Crystal record: AsGa2Al2N5 (R3m)

This crystal was modelled from InGa2Al2N5 (R3m; itself made from GaN by substitution) by replacing In by As.

Method
Our DFT code relaxed the cell in r2SCAN, with our DFT code's soft PAW datasets, plane waves to 500 eV, Gaussian smearing of 0.1 eV. A copy was also relaxed with PBEsol (our DFT code), the machine-learned potential SevenNet-l3i5 and TM (VASP).

Computing times, on virtual CPUs of a shared AMD EPYC server
Method | k-points | One run
r2SCAN (our DFT code) | 11×11×11 | 2.3 min on 1 CPU
PBEsol (our DFT code) | 11×11×11 | 92 s on 1 CPU
TPSS (VASP) | 11×11×11 | not given
TM (VASP) | 11×11×11 | not given
HSE06 (our DFT code) | 10×10×10 | 67 s on 12 CPUs
SevenNet-l3i5 | n/a | under 1 s on 1 CPU
One run is the wall time to compute the 10-atom cell from scratch, at fixed geometry with those k-points, plus any analysis of its bands, orbitals and charges, which differs between methods.

A machine-learned potential finds that this structure, once disturbed, distorts and gains at least 68 meV per atom. TM is Tao and Mo's meta-GGA, which comes from an expansion of the density matrix. The density of states is a broadened average over interpolated bands, and can be 20% or more from the value at the Fermi level itself.

Structure
data_AsGa2Al2N5
_symmetry_space_group_name_H-M 'R3m'
_symmetry_Int_Tables_number 160
_cell_length_a 3.151
_cell_length_b 3.151
_cell_length_c 41.196
_cell_angle_alpha 90
_cell_angle_beta 90
_cell_angle_gamma 120
loop_
_atom_site_label
_atom_site_fract_x
_atom_site_fract_y
_atom_site_fract_z
N1 0 0 0.343
N2 0 0 0.7393
N3 0 0 0.1594
N4 0 0 0.5561
N5 0 0 0.9496
Al1 0 0 0.9969
Al2 0 0 0.6031
Ga1 0 0 0.3924
Ga2 0 0 0.2079
As1 0 0 0.8023

Stability
At 0 K, r2SCAN finds it unstable, with imaginary vibration at the zone centre (down to 82i cm⁻¹).

Properties
Method | Formation energy (eV/atom) | Volume per atom (Å³) | Density of states at E_F (states/eV per atom) | Highest phonon at Γ (cm⁻¹)
r2SCAN | −0.594 | 11.81 | 0.47 | 717
PBEsol | −0.545 | 11.73 | 0.44 | 708
SevenNet-l3i5 | −0.595 | 11.89 | n/a | 738
TM | −0.508 | 11.75 | 0.48 | n/a

It has no band gap in r2SCAN, and the states at the Fermi level are mainly N p.